Computed properties of ScMn2Sb2 (P-3m1)

This crystal was built from GdMn2Sb2 (P-3m1; itself made from YbMn2Sb2 by substitution) by replacing Gd by Sc.

Structure relaxed by PBE in the program VASP. Relaxed separately: the machine-learned potential PET-OMat-S.

Computing times, on virtual CPUs of a shared server
Method | k-points | One run
PBE (VASP) | 9×9×5 | 56 s on 6 CPUs
PET-OMat-S | n/a | under 1 s on 1 CPU
One run is the wall time to compute the 5-atom cell from scratch, at fixed geometry with those k-points, plus any analysis of its bands, orbitals and charges, which differs between methods.

The density of states is a broadened average over interpolated bands, and can be 20% or more from the value at the Fermi level itself. The formation energy's elemental references include antiferromagnetic fcc Mn. Bulk ScMn2Sb2 was computed with parallel spins. At its relaxed geometry under PBE, one antiparallel start ends about 100 meV per magnetic atom lower, so the moment, gap and stability given are not the ground state's.

Property | Method and value
Formation energy (eV/atom) | PBE gives −0.139, PET-OMat-S gives −0.155
Spin moment per atom (μB) | PBE gives 1.21
Volume per atom (Å³) | PBE gives 21.49, PET-OMat-S gives 22.58
Bulk modulus (GPa) | PET-OMat-S gives 37
Density of states at E_F (states/eV per atom) | PBE gives 0.68

It has no band gap in PBE, and the states at the Fermi level are mainly Mn d.

At 0 K, PET-OMat-S finds no imaginary vibration in a supercell of 40 atoms.

data_ScMn2Sb2
_symmetry_space_group_name_H-M 'P-3m1'
_symmetry_Int_Tables_number 164
_cell_length_a 4.209
_cell_length_b 4.209
_cell_length_c 7.003
_cell_angle_alpha 90
_cell_angle_beta 90
_cell_angle_gamma 120
loop_
_atom_site_label
_atom_site_fract_x
_atom_site_fract_y
_atom_site_fract_z
Mn1 0.6667 0.3333 0.3845
Sb1 0.3333 0.6667 0.2399
Sc1 0 0 0